Relaxed structures: CdGa3

A uniaxial stress strained CdGa3 along [010]. Positive strain is tensile. The atoms and the rest of the lattice relaxed, so that the only stress is the imposed one.

CdGa3 (Cmmm), relaxed in r2SCAN (VASP):
{"group": "Cmmm", "cell": {"a": 6.305, "b": 8.306, "c": 2.914}, "sites": [["Cd", "2a", 0, 0, 0], ["Ga", "2b", 0, 0.5, 0], ["Ga", "4f", 0.25, 0.25, 0.5]]}

CdGa3 (Cmmm), relaxed in BEEF-vdW (VASP):
{"group": "Cmmm", "cell": {"a": 6.304, "b": 8.815, "c": 3.017}, "sites": [["Cd", "2a", 0, 0, 0], ["Ga", "2b", 0, 0.5, 0], ["Ga", "4f", 0.25, 0.25, 0.5]]}

CdGa3 (Cmmm), -2% uniaxial strain along [010], relaxed in r2SCAN (VASP):
{"group": "Cmmm", "cell": {"a": 6.432, "b": 8.142, "c": 2.903}, "sites": [["Cd", "2a", 0, 0, 0], ["Ga", "2b", 0, 0.5, 0], ["Ga", "4f", 0.25, 0.25, 0.5]]}

CdGa3 (Cmmm), -2% uniaxial strain along [010], relaxed in PBEsol (VASP) (doubtful: it relaxed to a cell whose proportions differ from the given one's by over 8%):
{"group": "Cmmm", "cell": {"a": 6.12, "b": 8.412, "c": 2.911}, "sites": [["Cd", "2a", 0, 0, 0], ["Ga", "2b", 0, 0.5, 0], ["Ga", "4f", 0.25, 0.25, 0.5]]}

CdGa3 (Cmmm), -2% uniaxial strain along [010], relaxed in BEEF-vdW (VASP):
{"group": "Cmmm", "cell": {"a": 6.397, "b": 8.64, "c": 3.019}, "sites": [["Cd", "2a", 0, 0, 0], ["Ga", "2b", 0, 0.5, 0], ["Ga", "4f", 0.25, 0.25, 0.5]]}

CdGa3 (Cmmm), -1% uniaxial strain along [010], relaxed in r2SCAN (VASP):
{"group": "Cmmm", "cell": {"a": 6.335, "b": 8.225, "c": 2.918}, "sites": [["Cd", "2a", 0, 0, 0], ["Ga", "2b", 0, 0.5, 0], ["Ga", "4f", 0.25, 0.25, 0.5]]}

CdGa3 (Cmmm), -1% uniaxial strain along [010], relaxed in PBEsol (VASP):
{"group": "Cmmm", "cell": {"a": 6.066, "b": 8.498, "c": 2.909}, "sites": [["Cd", "2a", 0, 0, 0], ["Ga", "2b", 0, 0.5, 0], ["Ga", "4f", 0.25, 0.25, 0.5]]}

CdGa3 (Cmmm), -1% uniaxial strain along [010], relaxed in BEEF-vdW (VASP):
{"group": "Cmmm", "cell": {"a": 6.347, "b": 8.729, "c": 3.019}, "sites": [["Cd", "2a", 0, 0, 0], ["Ga", "2b", 0, 0.5, 0], ["Ga", "4f", 0.25, 0.25, 0.5]]}

CdGa3 (Cmmm), +1% uniaxial strain along [010], relaxed in r2SCAN (VASP):
{"group": "Cmmm", "cell": {"a": 6.248, "b": 8.391, "c": 2.915}, "sites": [["Cd", "2a", 0, 0, 0], ["Ga", "2b", 0, 0.5, 0], ["Ga", "4f", 0.25, 0.25, 0.5]]}

CdGa3 (Cmmm), +1% uniaxial strain along [010], relaxed in PBEsol (VASP) (doubtful: it relaxed to a cell whose proportions differ from the given one's by over 8%):
{"group": "Cmmm", "cell": {"a": 5.969, "b": 8.67, "c": 2.907}, "sites": [["Cd", "2a", 0, 0, 0], ["Ga", "2b", 0, 0.5, 0], ["Ga", "4f", 0.25, 0.25, 0.5]]}

CdGa3 (Cmmm), +1% uniaxial strain along [010], relaxed in BEEF-vdW (VASP):
{"group": "Cmmm", "cell": {"a": 6.265, "b": 8.905, "c": 3.015}, "sites": [["Cd", "2a", 0, 0, 0], ["Ga", "2b", 0, 0.5, 0], ["Ga", "4f", 0.25, 0.25, 0.5]]}

CdGa3 (Cmmm), +2% uniaxial strain along [010], relaxed in r2SCAN (VASP):
{"group": "Cmmm", "cell": {"a": 6.186, "b": 8.474, "c": 2.914}, "sites": [["Cd", "2a", 0, 0, 0], ["Ga", "2b", 0, 0.5, 0], ["Ga", "4f", 0.25, 0.25, 0.5]]}

CdGa3 (Cmmm), +2% uniaxial strain along [010], relaxed in PBEsol (VASP):
{"group": "Cmmm", "cell": {"a": 5.939, "b": 8.756, "c": 2.905}, "sites": [["Cd", "2a", 0, 0, 0], ["Ga", "2b", 0, 0.5, 0], ["Ga", "4f", 0.25, 0.25, 0.5]]}

CdGa3 (Cmmm), +2% uniaxial strain along [010], relaxed in BEEF-vdW (VASP):
{"group": "Cmmm", "cell": {"a": 6.215, "b": 8.993, "c": 3.015}, "sites": [["Cd", "2a", 0, 0, 0], ["Ga", "2b", 0, 0.5, 0], ["Ga", "4f", 0.25, 0.25, 0.5]]}

CdGa3 (Cmmm), +2% uniaxial strain along [010], other dimensions held, relaxed in r2SCAN (VASP):
{"group": "Cmmm", "cell": {"a": 6.305, "b": 8.474, "c": 2.913}, "sites": [["Cd", "2a", 0, 0, 0], ["Ga", "2b", 0, 0.5, 0], ["Ga", "4f", 0.25, 0.25, 0.5]]}

CdGa3 (Cmmm), +2% uniaxial strain along [010], other dimensions held, relaxed in PBEsol (VASP) (doubtful: it relaxed to a cell whose proportions differ from the given one's by over 8%):
{"group": "Cmmm", "cell": {"a": 6.001, "b": 8.756, "c": 2.91}, "sites": [["Cd", "2a", 0, 0, 0], ["Ga", "2b", 0, 0.5, 0], ["Ga", "4f", 0.25, 0.25, 0.5]]}

CdGa3 (Cmmm), +2% uniaxial strain along [010], other dimensions held, relaxed in BEEF-vdW (VASP):
{"group": "Cmmm", "cell": {"a": 6.303, "b": 8.993, "c": 3.017}, "sites": [["Cd", "2a", 0, 0, 0], ["Ga", "2b", 0, 0.5, 0], ["Ga", "4f", 0.25, 0.25, 0.5]]}
